Crystal record: MnNi5 (Imm2)

MnNi5 was modelled from MnPd5 (P-62m) by replacing Pd by Ni.

The geometry is from PBEsol (420 eV cutoff) under symmetry constraints. Single-point runs followed with the hybrid HSE06. Values from the machine-learned potential PET-OMat-S follow a separate relaxation.

Computing times, on virtual CPUs of a shared AMD EPYC server
Method | k-points | One run
PBEsol | 7×7×7 | 4 min on 2 CPUs
r2SCAN | 7×7×7 | 2.8 min on 2 CPUs
HSE06 | 7×7×7 | 12 min on 16 CPUs
PET-OMat-S | n/a | under 1 s on 1 CPU
PBEsol+DMFT (w2dynamics) | 8×10×10 | not given
One run is the wall time to compute the 12-atom cell from scratch, at fixed geometry with those k-points, plus any analysis of its bands, orbitals and charges, which differs between methods. DMFT's k-points and times are for primitive cells, which can have fewer atoms, and one run covers its bands and all the iterations of its loop.

To within 0.02 Å, the relaxed crystal has the higher symmetry P-62m. In a test of crystals so near a higher symmetry, about one in twenty had stopped over 1 meV per atom short of its minimum. The formation energy's elemental references include antiferromagnetic fcc Mn. HSE06 tends to make a metal's bands too wide and its moments too large, so a GGA is often nearer to measurement. Bulk MnNi5 was computed with one antiparallel order, which can lower its symmetry. At its relaxed geometry under PBEsol, the parallel order ends about 100 meV per magnetic atom lower, so the moment, gap and stability given are not the ground state's.

Formation energy (eV/atom): PBEsol gives −0.003, PET-OMat-S gives −0.046
Spin moment per atom (μB): PBEsol gives 0.20, HSE06 gives 0.57
Volume per atom (Å³): PBEsol gives 10.59, PET-OMat-S gives 11.10
Bulk modulus (GPa): PET-OMat-S gives 103

It has no band gap in PBEsol, and the states at the Fermi level are mainly Ni d. It has none in HSE06 either. Dynamical mean-field theory (PBEsol+DMFT in w2dynamics; U = 6 eV and J = 0.76 eV on Mn d; U = 8.5 eV and J = 0.93 eV on Ni d) describes the paramagnet at 600 K. Such results depend on U and J. The paramagnet is a metal whose carriers scatter off the localised d electrons of Mn, so no mass enhancement is given. It has unscreened d moments of up to 3.3 μB.

At 0 K, PET-OMat-S finds no imaginary vibration in a supercell of 24 atoms.

{"space_group": "Imm2 (No. 44)", "abc_angstrom": [7.385, 8.079, 4.26], "angles": [90, 90, 90], "sites": [["Mn", "2a", 0, 0, 0.0005], ["Ni", "4c", 0.3326, 0, 0.0005], ["Ni", "4c", 0.1673, 0, 0.5001], ["Ni", "4d", 0, 0.25, 0.6619], ["Ni", "8e", 0.1685, 0.2501, 0.1686], ["Mn", "2b", 0.5, 0, 0.5]]}